SrCaNi2Al6 (Amm2)

SrCaNi2Al6 was modelled from SrPtAl3 (I4mm) by replacing 50% of the Sr by Ca in an ordered pattern, then replacing Pt by Ni.

The geometry is from r2SCAN (500 eV cutoff) under symmetry constraints. Values from the hybrid HSE06 and the machine-learned potential PET-OMat-S follow a separate relaxation.

Computing times, on virtual CPUs of a shared AMD EPYC server
Method | k-points | One run
r2SCAN | 6×6×6 | 1.7 min on 1 CPU
r2SCAN+rVV10 | 6×6×6 | 82 s on 1 CPU
HSE06 | 6×6×6 | 1.9 min on 6 CPUs
PET-OMat-S | n/a | under 1 s on 1 CPU
One run is the wall time to compute the 10-atom cell from scratch, at fixed geometry with those k-points, plus any analysis of its bands, orbitals and charges, which differs between methods.

The properties listed below are for a state with no moment on Ni. HSE06 tends to make a metal's bands too wide and its moments too large, so a GGA is often nearer to measurement. The density of states is a broadened average over interpolated bands, and can be 20% or more from the value at the Fermi level itself.

Formation energy (eV/atom): r2SCAN gives −0.364, HSE06 gives −0.366, PET-OMat-S gives −0.363
Volume per atom (Å³): r2SCAN gives 19.06, HSE06 gives 19.10, PET-OMat-S gives 19.26
Bulk modulus (GPa): PET-OMat-S gives 70
Density of states at E_F (states/eV per atom): r2SCAN gives 0.47, HSE06 gives 0.36

It has no band gap in r2SCAN, and the states at the Fermi level are mainly Al p and Ni d. It has none in HSE06 either.

At 0 K, PET-OMat-S finds no imaginary vibration in a supercell of 80 atoms.

The crystal is orthorhombic (Amm2). Its primitive cell in POSCAR format:
SrCaNi2Al6
1.0
4.2283 4.2283 0
-4.2281 4.2281 0
-2.1142 -2.1142 5.3306
Al Ca Sr Ni
6 1 1 2
Direct
0.5927 0 0.1854
0.0978 0.5 0.1957
0.5138 0.2463 0.5178
0.004 0.7537 0.5178
0.004 0.2463 0.5178
0.5138 0.7537 0.5178
0.9993 0 0.9986
0.4967 0.5 0.9933
0.872 0.5 0.7441
0.3681 0 0.7362